Computed properties of AlGa2Ge (P4/mmm)

AlGa2Ge was built from MgGa2Ge (P4/mmm) by replacing Mg by Al.

Our DFT code relaxed the cell in PBEsol, with our DFT code's soft PAW datasets, plane waves to 420 eV, Gaussian smearing of 0.1 eV. A copy was also relaxed with the hybrid HSE06 (our DFT code).

Computing times, on virtual CPUs of a shared AMD EPYC server
Method | k-points | One run
PBEsol (our DFT code) | 9×9×9 | 14 s on 1 CPU
OFR2 (VASP) | 9×9×9 | not given
r2SCAN (our DFT code) | 9×9×9 | 12 s on 1 CPU
HSE06 (our DFT code) | 7×7×7 | 31 s on 2 CPUs
One run is the wall time to compute the 4-atom cell from scratch, at fixed geometry with those k-points, plus any analysis of its bands, orbitals and charges, which differs between methods.

PBEsol: This metal's shear constants change too much with the k-mesh or smearing to give. The plasma energy is the unscreened one, from the bands' slopes on the Fermi surface, which was sampled on a fine grid of its own, and not on the k-mesh. It is not the plasmon's energy, which is shifted by transitions between bands. Among metals that have been measured, Drude fits to optical data mostly come within 10% of such values for simple and noble metals. They are up to about 40% lower for transition metals and their compounds, and lower still for strongly correlated ones. The mean over directions is a root mean square. The product ρλ of resistivity and mean free path follows from the Fermi surface alone, which was sampled on a fine grid of its own, and not on the k-mesh. It assumes one mean free path λ for all electrons, and gives neither ρ nor λ by itself. The smaller it is, the less resistivity a thin film's or wire's surfaces add. As a guide to real films it is rough: among metals that have been measured, fits to resistivity against thickness match it for some, and are larger for most, at times tenfold. The mean over directions is a harmonic one. HSE06 tends to make a metal's bands too wide and its moments too large, so a GGA is often nearer to measurement.

Property | PBEsol | HSE06
Formation energy (eV/atom) | 0.079 | 0.148
Volume per atom (Å³) | 17.51 | 17.91
Drude plasma energy (mean over directions), in eV | 11.12 | n/a
Resistivity times mean free path, ρλ (mean over directions), in 10⁻¹⁶ Ω m² | 6.12 | n/a

It has no band gap in PBEsol. It has none in HSE06 either.

At 0 K, PBEsol finds an imaginary vibration in a supercell of 108 atoms, which may only come from too few k-points. In PBEsol it is unstable against its elements.

The crystal is tetragonal, P4/mmm (No. 123), with a = 3.891 Å, c = 4.626 Å. Its sites are Al 1a (0, 0, 0); Ga 2e (0, 1/2, 1/2); Ge 1c (1/2, 1/2, 0).